Relaxed structures: SiS2

A uniaxial stress strained SiS2 along [11-20]. Positive strain is tensile. The atoms and the rest of the lattice relaxed, so that the only stress is the imposed one.

SiS2 (P-3m1), relaxed in PBEsol+D3 (GPAW):
{"group": "P-3m1", "cell": {"a": 3.258, "c": 5.699}, "sites": [["S", "2d", "1/3", "2/3", 0.2324], ["Si", "1a", 0, 0, 0]]}

SiS2 (P-3m1), relaxed in optB88-vdW (SIESTA):
{"group": "P-3m1", "cell": {"a": 3.338, "c": 5.852}, "sites": [["S", "2d", "1/3", "2/3", 0.2298], ["Si", "1a", 0, 0, 0]]}

SiS2 (P-3m1), +0.75% uniaxial strain along [11-20], relaxed in r2SCAN+D3(BJ) (VASP):
{"group": "C2/m", "cell": {"a": 5.659, "b": 3.297, "c": 5.832, "beta": 90.02}, "sites": [["S", "4i", 0.1669, 0.5, 0.7757], ["Si", "2a", 0, 0, 0]]}

SiS2 (P-3m1), +0.75% uniaxial strain along [11-20], relaxed in rev-vdW-DF2 (Quantum ESPRESSO):
{"group": "C2/m", "cell": {"a": 5.699, "b": 3.32, "c": 5.837, "beta": 90.03}, "sites": [["S", "4i", 0.1668, 0.5, 0.7727], ["Si", "2a", 0, 0, 0]]}

SiS2 (P-3m1), +0.75% uniaxial strain along [11-20], relaxed in PBEsol+D3 (GPAW):
{"group": "C2/m", "cell": {"a": 5.634, "b": 3.282, "c": 5.691, "beta": 90.03}, "sites": [["S", "4i", 0.1667, 0.5, 0.7678], ["Si", "2a", 0, 0, 0]]}

SiS2 (P-3m1), +0.75% uniaxial strain along [11-20], relaxed in r2SCAN+rVV10 (VASP):
{"group": "C2/m", "cell": {"a": 5.671, "b": 3.304, "c": 5.87, "beta": 90.03}, "sites": [["S", "4i", 0.1669, 0.5, 0.7767], ["Si", "2a", 0, 0, 0]]}

SiS2 (P-3m1), +0.75% uniaxial strain along [11-20], relaxed in HSE06+D3(BJ) (VASP):
{"group": "C2/m", "cell": {"a": 5.596, "b": 3.26, "c": 5.644, "beta": 90.04}, "sites": [["S", "4i", 0.1666, 0.5, 0.7697], ["Si", "2a", 0, 0, 0]]}

SiS2 (P-3m1), +0.75% uniaxial strain along [11-20], relaxed in optB88-vdW (SIESTA):
{"group": "C2/m", "cell": {"a": 5.774, "b": 3.364, "c": 5.844, "beta": 90.04}, "sites": [["S", "4i", 0.1668, 0.5, 0.7702], ["Si", "2a", 0, 0, 0]]}

SiS2 (P-3m1), +1.5% uniaxial strain along [11-20], relaxed in r2SCAN+D3(BJ) (VASP):
{"group": "C2/m", "cell": {"a": 5.65, "b": 3.321, "c": 5.826, "beta": 90.04}, "sites": [["S", "4i", 0.1671, 0.5, 0.7758], ["Si", "2a", 0, 0, 0]]}

SiS2 (P-3m1), +1.5% uniaxial strain along [11-20], relaxed in rev-vdW-DF2 (Quantum ESPRESSO):
{"group": "C2/m", "cell": {"a": 5.689, "b": 3.345, "c": 5.824, "beta": 90.03}, "sites": [["S", "4i", 0.167, 0.5, 0.7725], ["Si", "2a", 0, 0, 0]]}

SiS2 (P-3m1), +1.5% uniaxial strain along [11-20], relaxed in PBEsol+D3 (GPAW):
{"group": "C2/m", "cell": {"a": 5.625, "b": 3.307, "c": 5.682, "beta": 90.0}, "sites": [["S", "4i", 0.1669, 0.5, 0.2322], ["Si", "2a", 0, 0, 0]]}

SiS2 (P-3m1), +1.5% uniaxial strain along [11-20], relaxed in r2SCAN+rVV10 (VASP):
{"group": "C2/m", "cell": {"a": 5.662, "b": 3.329, "c": 5.863, "beta": 90.07}, "sites": [["S", "4i", 0.167, 0.5, 0.7768], ["Si", "2a", 0, 0, 0]]}

SiS2 (P-3m1), +1.5% uniaxial strain along [11-20], relaxed in HSE06+D3(BJ) (VASP):
{"group": "C2/m", "cell": {"a": 5.588, "b": 3.284, "c": 5.637, "beta": 90.01}, "sites": [["S", "4i", 0.167, 0.5, 0.2302], ["Si", "2a", 0, 0, 0]]}

SiS2 (P-3m1), +1.5% uniaxial strain along [11-20], relaxed in optB88-vdW (SIESTA):
{"group": "C2/m", "cell": {"a": 5.765, "b": 3.389, "c": 5.835, "beta": 90.07}, "sites": [["S", "4i", 0.167, 0.5, 0.7702], ["Si", "2a", 0, 0, 0]]}

SiS2 (P-3m1), +2.25% uniaxial strain along [11-20], relaxed in r2SCAN+D3(BJ) (VASP):
{"group": "C2/m", "cell": {"a": 5.641, "b": 3.346, "c": 5.818, "beta": 90.07}, "sites": [["S", "4i", 0.1673, 0.5, 0.7759], ["Si", "2a", 0, 0, 0]]}

SiS2 (P-3m1), +2.25% uniaxial strain along [11-20], relaxed in rev-vdW-DF2 (Quantum ESPRESSO):
{"group": "C2/m", "cell": {"a": 5.68, "b": 3.369, "c": 5.815, "beta": 90.06}, "sites": [["S", "4i", 0.1672, 0.5, 0.7725], ["Si", "2a", 0, 0, 0]]}

SiS2 (P-3m1), +2.25% uniaxial strain along [11-20], relaxed in PBEsol+D3 (GPAW):
{"group": "C2/m", "cell": {"a": 5.616, "b": 3.331, "c": 5.674, "beta": 90.0}, "sites": [["S", "4i", 0.167, 0.5, 0.7679], ["Si", "2a", 0, 0, 0]]}

SiS2 (P-3m1), +2.25% uniaxial strain along [11-20], relaxed in r2SCAN+rVV10 (VASP):
{"group": "C2/m", "cell": {"a": 5.653, "b": 3.353, "c": 5.854, "beta": 90.1}, "sites": [["S", "4i", 0.1673, 0.5, 0.7768], ["Si", "2a", 0, 0, 0]]}

SiS2 (P-3m1), +2.25% uniaxial strain along [11-20], relaxed in HSE06+D3(BJ) (VASP):
{"group": "C2/m", "cell": {"a": 5.58, "b": 3.308, "c": 5.63, "beta": 90.0}, "sites": [["S", "4i", 0.1672, 0.5, 0.2301], ["Si", "2a", 0, 0, 0]]}

SiS2 (P-3m1), +2.25% uniaxial strain along [11-20], relaxed in optB88-vdW (SIESTA):
{"group": "C2/m", "cell": {"a": 5.756, "b": 3.414, "c": 5.825, "beta": 90.09}, "sites": [["S", "4i", 0.1672, 0.5, 0.7702], ["Si", "2a", 0, 0, 0]]}

SiS2 (P-3m1), +2.25% uniaxial strain along [11-20], other dimensions held, relaxed in r2SCAN+D3(BJ) (VASP):
{"group": "C2/m", "cell": {"a": 5.668, "b": 3.346, "c": 5.838, "beta": 90.0}, "sites": [["S", "4i", 0.1675, 0.5, 0.7769], ["Si", "2a", 0, 0, 0]]}

SiS2 (P-3m1), +2.25% uniaxial strain along [11-20], other dimensions held, relaxed in rev-vdW-DF2 (Quantum ESPRESSO):
{"group": "C2/m", "cell": {"a": 5.708, "b": 3.369, "c": 5.839, "beta": 90.0}, "sites": [["S", "4i", 0.1674, 0.5, 0.7737], ["Si", "2a", 0, 0, 0]]}

SiS2 (P-3m1), +2.25% uniaxial strain along [11-20], other dimensions held, relaxed in PBEsol+D3 (GPAW):
{"group": "C2/m", "cell": {"a": 5.643, "b": 3.331, "c": 5.7, "beta": 90.0}, "sites": [["S", "4i", 0.1671, 0.5, 0.7691], ["Si", "2a", 0, 0, 0]]}

SiS2 (P-3m1), +2.25% uniaxial strain along [11-20], other dimensions held, relaxed in r2SCAN+rVV10 (VASP):
{"group": "C2/m", "cell": {"a": 5.68, "b": 3.353, "c": 5.878, "beta": 90.0}, "sites": [["S", "4i", 0.1675, 0.5, 0.778], ["Si", "2a", 0, 0, 0]]}

SiS2 (P-3m1), +2.25% uniaxial strain along [11-20], other dimensions held, relaxed in HSE06+D3(BJ) (VASP):
{"group": "C2/m", "cell": {"a": 5.604, "b": 3.308, "c": 5.649, "beta": 90.0}, "sites": [["S", "4i", 0.1671, 0.5, 0.7708], ["Si", "2a", 0, 0, 0]]}

SiS2 (P-3m1), +2.25% uniaxial strain along [11-20], other dimensions held, relaxed in optB88-vdW (SIESTA):
{"group": "C2/m", "cell": {"a": 5.782, "b": 3.414, "c": 5.853, "beta": 90.0}, "sites": [["S", "4i", 0.1674, 0.5, 0.7714], ["Si", "2a", 0, 0, 0]]}
